Relaxed structures: TiNbAlC

The amount of Zn in TiNbAlC was varied, by putting it in place of one Al atom in cells of 32 and 16 atoms. In each cell the atoms and the lattice relaxed.

Zn substituting for Al in TiNbAlC (P-3m1), 12.5% Zn, relaxed in PBEsol (VASP):
{"group": "P3m1", "cell": {"a": 6.131, "c": 13.757}, "sites": [["Al", "1c", "2/3", "1/3", 0.2454], ["Al", "3d", 0.1666, 0.3333, 0.2454], ["Al", "3d", 0.5004, 0.0008, 0.7542], ["C", "1b", "1/3", "2/3", 0.5012], ["C", "1b", "1/3", "2/3", 0.9992], ["C", "3d", 0.3332, 0.1666, 0.9996], ["C", "3d", 0.3334, 0.1667, 0.5003], ["Nb", "1a", 0, 0, 0.4103], ["Nb", "1c", "2/3", "1/3", 0.5899], ["Nb", "3d", 0.0003, 0.5001, 0.4105], ["Nb", "3d", 0.1662, 0.3325, 0.5898], ["Ti", "1a", 0, 0, 0.0823], ["Ti", "1c", "2/3", "1/3", 0.9182], ["Ti", "3d", 0.0003, 0.5001, 0.0821], ["Ti", "3d", 0.1663, 0.3327, 0.9174], ["Zn", "1a", 0, 0, 0.7555]]}

Zn substituting for Al in TiNbAlC (P-3m1), 25% Zn, relaxed in PBEsol (VASP):
16
Lattice="-1.5334 2.656 0 -1.5334 -2.656 0 0 0 27.4217" pbc="T T T"
C 0 0 0.011
Ti -1.533 -0.885 1.145
Al -1.533 0.885 3.391
Nb -1.533 -0.885 5.67
C 0 0 6.903
Nb -1.533 0.885 8.111
Zn -1.533 -0.885 10.342
Ti -1.533 0.885 12.55
C 0 0 13.663
Ti -1.533 -0.885 14.813
Al -1.533 0.885 17.05
Nb -1.533 -0.885 19.313
C 0 0 20.554
Nb -1.533 0.885 21.797
Al -1.533 -0.885 24.049
Ti -1.533 0.885 26.302
